Relaxed structures: Mg2SSe

One point defect at a time was put into Mg2SSe: S-on-Se antisite; Mg vacancy; S interstitial. The perfect cell has 32 atoms. Its lattice was held, and the atoms relaxed.

A neutral S-on-Se antisite in Mg2SSe (P-4m2), 32-atom cell, relaxed in PBE (VASP):
{"group": "I-42m", "cell": {"a": 11.687, "c": 11.67}, "sites": [["Mg", "8i", 0.1205, 0.1205, 0.1267], ["Mg", "8i", 0.1256, 0.1256, 0.6316], ["Mg", "16j", 0.1248, 0.3741, 0.3676], ["S", "2a", 0, 0, 0], ["S", "16j", 0, 0.2485, 0.2484], ["Se", "2b", 0, 0, 0.5], ["Se", "4c", 0, 0.5, 0], ["Se", "8i", 0.2487, 0.2487, 0.0002]]}

A neutral Mg vacancy in Mg2SSe (P-4m2), 32-atom cell, spin-polarized, relaxed in PBE (VASP):
{"group": "Fmm2", "cell": {"a": 16.528, "b": 16.528, "c": 11.67}, "sites": [["Mg", "4a", 0, 0, 0.9973], ["Mg", "8b", 0.25, 0.25, 0.4928], ["Mg", "8c", 0, 0.2492, 0.9941], ["Mg", "8d", 0.2467, 0, 0.4905], ["Mg", "16e", 0.1227, 0.1254, 0.757], ["Mg", "16e", 0.125, 0.125, 0.2586], ["S", "8c", 0, 0.1234, 0.8779], ["S", "8c", 0, 0.1328, 0.3698], ["S", "16e", 0.2488, 0.1249, 0.8741], ["Se", "8d", 0.1199, 0, 0.6239], ["Se", "8d", 0.1284, 0, 0.1258], ["Se", "16e", 0.1254, 0.2499, 0.6252]]}

A neutral S interstitial in Mg2SSe (P-4m2), 32-atom cell, relaxed in PBE (VASP):
{"group": "C2", "cell": {"a": 16.516, "b": 11.687, "c": 11.67, "beta": 134.96}, "sites": [["Mg", "4c", 0.1185, 0.1285, 0.7405], ["Mg", "4c", 0.1222, 0.8755, 0.0074], ["Mg", "4c", 0.1222, 0.3721, 0.5008], ["Mg", "4c", 0.1264, 0.6256, 0.74], ["Mg", "4c", 0.1266, 0.873, 0.5105], ["Mg", "4c", 0.1269, 0.1189, 0.243], ["Mg", "4c", 0.1274, 0.6294, 0.247], ["Mg", "4c", 0.1485, 0.4009, 0.0109], ["S", "2a", 0, 0.7486, 0], ["S", "2b", 0, 0.2513, 0.5], ["S", "2b", 0, 0.7502, 0.5], ["S", "4c", 0.0668, 0.226, 0.0041], ["S", "4c", 0.2427, 0.0094, 0.7411], ["S", "4c", 0.2453, 0.4922, 0.7438], ["Se", "4c", 0.0017, 0.5065, 0.2543], ["Se", "4c", 0.0026, 0.9941, 0.2541], ["Se", "4c", 0.2428, 0.7484, 0.9985], ["Se", "4c", 0.2464, 0.2495, 0.4922]]}
